Relaxed structures: NbC

In NbC, every Nb atom was replaced by Ti or Ta. Each began in the structure of NbC, and the atoms and the lattice relaxed within its symmetry.

NbC (Fm-3m), relaxed in vdW-DF-cx (SIESTA):
{"group": "Fm-3m", "cell": {"a": 4.467}, "sites": [["C", "4b", 0, 0, 0.5], ["Nb", "4a", 0, 0, 0]]}

TiC (Fm-3m), relaxed in vdW-DF-cx (SIESTA):
{"group": "Fm-3m", "cell": {"a": 4.313}, "sites": [["C", "4b", 0, 0, 0.5], ["Ti", "4a", 0, 0, 0]]}

TaC (Fm-3m), relaxed in vdW-DF-cx (SIESTA):
{"group": "Fm-3m", "cell": {"a": 4.454}, "sites": [["C", "4b", 0, 0, 0.5], ["Ta", "4a", 0, 0, 0]]}
